Relaxed structures: CdCN2

In CdCN2, every C atom was replaced by Si or Ge. Each began in the structure of CdCN2, and the atoms and the lattice relaxed within its symmetry.

CdCN2 (I-4m2), relaxed in PBEsol (ABINIT):
{"group": "I-4m2", "cell": {"a": 3.69, "c": 9.714}, "sites": [["C", "2c", 0, 0.5, 0.25], ["Cd", "2a", 0, 0, 0], ["N", "4f", 0, 0.5, 0.1232]]}

CdCN2 (I-4m2), relaxed in LDA (GPAW):
{"group": "I-4m2", "cell": {"a": 3.59, "c": 9.704}, "sites": [["C", "2c", 0, 0.5, 0.25], ["Cd", "2a", 0, 0, 0], ["N", "4f", 0, 0.5, 0.1239]]}

CdCN2 (I-4m2), relaxed in TM (VASP):
{"group": "I-4m2", "cell": {"a": 3.687, "c": 9.863}, "sites": [["C", "2c", 0, 0.5, 0.25], ["Cd", "2a", 0, 0, 0], ["N", "4f", 0, 0.5, 0.1251]]}

CdCN2 (I-4m2), relaxed in LAK (VASP):
{"group": "I-4m2", "cell": {"a": 3.73, "c": 9.885}, "sites": [["C", "2c", 0, 0.5, 0.25], ["Cd", "2a", 0, 0, 0], ["N", "4f", 0, 0.5, 0.1256]]}

CdCN2 (I-4m2), relaxed in HSE06 (our DFT code):
{"group": "I-4m2", "cell": {"a": 3.747, "c": 9.654}, "sites": [["C", "2c", 0, 0.5, 0.25], ["Cd", "2a", 0, 0, 0], ["N", "4f", 0, 0.5, 0.1235]]}

CdCN2 (I-4m2), relaxed in HISS (our DFT code):
{"group": "I-4m2", "cell": {"a": 3.712, "c": 9.642}, "sites": [["C", "2c", 0, 0.5, 0.25], ["Cd", "2a", 0, 0, 0], ["N", "4f", 0, 0.5, 0.1243]]}

CdCN2 (I-4m2), relaxed in rev-vdW-DF2 (CP2K):
{"group": "I-4m2", "cell": {"a": 3.73, "c": 9.839}, "sites": [["C", "2c", 0, 0.5, 0.25], ["Cd", "2a", 0, 0, 0], ["N", "4f", 0, 0.5, 0.124]]}

CdSiN2 (I-4m2), unstable to distortion according to a learned potential, relaxed in r2SCAN (our DFT code):
{"group": "I-4m2", "cell": {"a": 3.682, "c": 11.321}, "sites": [["Cd", "2a", 0, 0, 0], ["N", "4f", 0, 0.5, 0.1095], ["Si", "2c", 0, 0.5, 0.25]]}

CdSiN2 (I-4m2), unstable to distortion according to a learned potential, relaxed in PBEsol (ABINIT):
{"group": "I-4m2", "cell": {"a": 3.637, "c": 11.325}, "sites": [["Cd", "2a", 0, 0, 0], ["N", "4f", 0, 0.5, 0.1086], ["Si", "2c", 0, 0.5, 0.25]]}

CdSiN2 (I-4m2), unstable to distortion according to a learned potential, relaxed in LDA (GPAW):
{"group": "I-4m2", "cell": {"a": 3.552, "c": 11.31}, "sites": [["Cd", "2a", 0, 0, 0], ["N", "4f", 0, 0.5, 0.1087], ["Si", "2c", 0, 0.5, 0.25]]}

CdSiN2 (I-4m2), unstable to distortion according to a learned potential, relaxed in TM (VASP):
{"group": "I-4m2", "cell": {"a": 3.64, "c": 11.47}, "sites": [["Cd", "2a", 0, 0, 0], ["N", "4f", 0, 0.5, 0.1105], ["Si", "2c", 0, 0.5, 0.25]]}

CdSiN2 (I-4m2), unstable to distortion according to a learned potential, relaxed in LAK (VASP):
{"group": "I-4m2", "cell": {"a": 3.752, "c": 11.382}, "sites": [["Cd", "2a", 0, 0, 0], ["N", "4f", 0, 0.5, 0.1105], ["Si", "2c", 0, 0.5, 0.25]]}

CdSiN2 (I-4m2), unstable to distortion according to a learned potential, relaxed in HSE06 (our DFT code):
{"group": "I-4m2", "cell": {"a": 3.727, "c": 11.229}, "sites": [["Cd", "2a", 0, 0, 0], ["N", "4f", 0, 0.5, 0.109], ["Si", "2c", 0, 0.5, 0.25]]}

CdSiN2 (I-4m2), unstable to distortion according to a learned potential, relaxed in HISS (our DFT code):
{"group": "I-4m2", "cell": {"a": 3.689, "c": 11.217}, "sites": [["Cd", "2a", 0, 0, 0], ["N", "4f", 0, 0.5, 0.1103], ["Si", "2c", 0, 0.5, 0.25]]}

CdSiN2 (I-4m2), unstable to distortion according to a learned potential, relaxed in rev-vdW-DF2 (CP2K):
{"group": "I-4m2", "cell": {"a": 3.684, "c": 11.463}, "sites": [["Cd", "2a", 0, 0, 0], ["N", "4f", 0, 0.5, 0.1102], ["Si", "2c", 0, 0.5, 0.25]]}

CdGeN2 (I-4m2), unstable to distortion according to a learned potential, relaxed in PBEsol (ABINIT):
{"group": "I-4m2", "cell": {"a": 3.752, "c": 11.388}, "sites": [["Cd", "2a", 0, 0, 0], ["Ge", "2c", 0, 0.5, 0.25], ["N", "4f", 0, 0.5, 0.1015]]}

CdGeN2 (I-4m2), unstable to distortion according to a learned potential, relaxed in LDA (GPAW):
{"group": "I-4m2", "cell": {"a": 3.674, "c": 11.38}, "sites": [["Cd", "2a", 0, 0, 0], ["Ge", "2c", 0, 0.5, 0.25], ["N", "4f", 0, 0.5, 0.1006]]}

CdGeN2 (I-4m2), unstable to distortion according to a learned potential, relaxed in TM (VASP):
{"group": "I-4m2", "cell": {"a": 3.756, "c": 11.52}, "sites": [["Cd", "2a", 0, 0, 0], ["Ge", "2c", 0, 0.5, 0.25], ["N", "4f", 0, 0.5, 0.1034]]}

CdGeN2 (I-4m2), unstable to distortion according to a learned potential, relaxed in LAK (VASP):
{"group": "I-4m2", "cell": {"a": 3.854, "c": 11.598}, "sites": [["Cd", "2a", 0, 0, 0], ["Ge", "2c", 0, 0.5, 0.25], ["N", "4f", 0, 0.5, 0.1023]]}

CdGeN2 (I-4m2), unstable to distortion according to a learned potential, relaxed in HSE06 (our DFT code):
{"group": "I-4m2", "cell": {"a": 3.815, "c": 11.368}, "sites": [["Cd", "2a", 0, 0, 0], ["Ge", "2c", 0, 0.5, 0.25], ["N", "4f", 0, 0.5, 0.1026]]}

CdGeN2 (I-4m2), unstable to distortion according to a learned potential, relaxed in HISS (our DFT code):
{"group": "I-4m2", "cell": {"a": 3.768, "c": 11.367}, "sites": [["Cd", "2a", 0, 0, 0], ["Ge", "2c", 0, 0.5, 0.25], ["N", "4f", 0, 0.5, 0.1043]]}

CdGeN2 (I-4m2), unstable to distortion according to a learned potential, relaxed in rev-vdW-DF2 (CP2K):
{"group": "I-4m2", "cell": {"a": 3.799, "c": 11.609}, "sites": [["Cd", "2a", 0, 0, 0], ["Ge", "2c", 0, 0.5, 0.25], ["N", "4f", 0, 0.5, 0.1025]]}

CdSiN2 (I-4m2), held on the lattice of CdCN2, relaxed in r2SCAN (our DFT code):
{"group": "I-4m2", "cell": {"a": 3.704, "c": 9.75}, "sites": [["Cd", "2a", 0, 0, 0], ["N", "4f", 0, 0.5, 0.0909], ["Si", "2c", 0, 0.5, 0.25]]}

CdSiN2 (I-4m2), held on the lattice of CdCN2, relaxed in PBEsol (ABINIT):
{"group": "I-4m2", "cell": {"a": 3.69, "c": 9.714}, "sites": [["Cd", "2a", 0, 0, 0], ["N", "4f", 0, 0.5, 0.0891], ["Si", "2c", 0, 0.5, 0.25]]}

CdSiN2 (I-4m2), held on the lattice of CdCN2, relaxed in LDA (GPAW):
{"group": "I-4m2", "cell": {"a": 3.59, "c": 9.703}, "sites": [["Cd", "2a", 0, 0, 0], ["N", "4f", 0, 0.5, 0.0898], ["Si", "2c", 0, 0.5, 0.25]]}

CdSiN2 (I-4m2), held on the lattice of CdCN2, relaxed in TM (VASP):
{"group": "I-4m2", "cell": {"a": 3.687, "c": 9.862}, "sites": [["Cd", "2a", 0, 0, 0], ["N", "4f", 0, 0.5, 0.0918], ["Si", "2c", 0, 0.5, 0.25]]}

CdSiN2 (I-4m2), held on the lattice of CdCN2, relaxed in LAK (VASP):
{"group": "I-4m2", "cell": {"a": 3.73, "c": 9.885}, "sites": [["Cd", "2a", 0, 0, 0], ["N", "4f", 0, 0.5, 0.0936], ["Si", "2c", 0, 0.5, 0.25]]}

CdSiN2 (I-4m2), held on the lattice of CdCN2, relaxed in HSE06 (our DFT code):
{"group": "I-4m2", "cell": {"a": 3.747, "c": 9.654}, "sites": [["Cd", "2a", 0, 0, 0], ["N", "4f", 0, 0.5, 0.0898], ["Si", "2c", 0, 0.5, 0.25]]}

CdSiN2 (I-4m2), held on the lattice of CdCN2, relaxed in HISS (our DFT code):
{"group": "I-4m2", "cell": {"a": 3.712, "c": 9.642}, "sites": [["Cd", "2a", 0, 0, 0], ["N", "4f", 0, 0.5, 0.0914], ["Si", "2c", 0, 0.5, 0.25]]}

CdSiN2 (I-4m2), held on the lattice of CdCN2, relaxed in rev-vdW-DF2 (CP2K):
{"group": "I-4m2", "cell": {"a": 3.73, "c": 9.84}, "sites": [["Cd", "2a", 0, 0, 0], ["N", "4f", 0, 0.5, 0.0912], ["Si", "2c", 0, 0.5, 0.25]]}
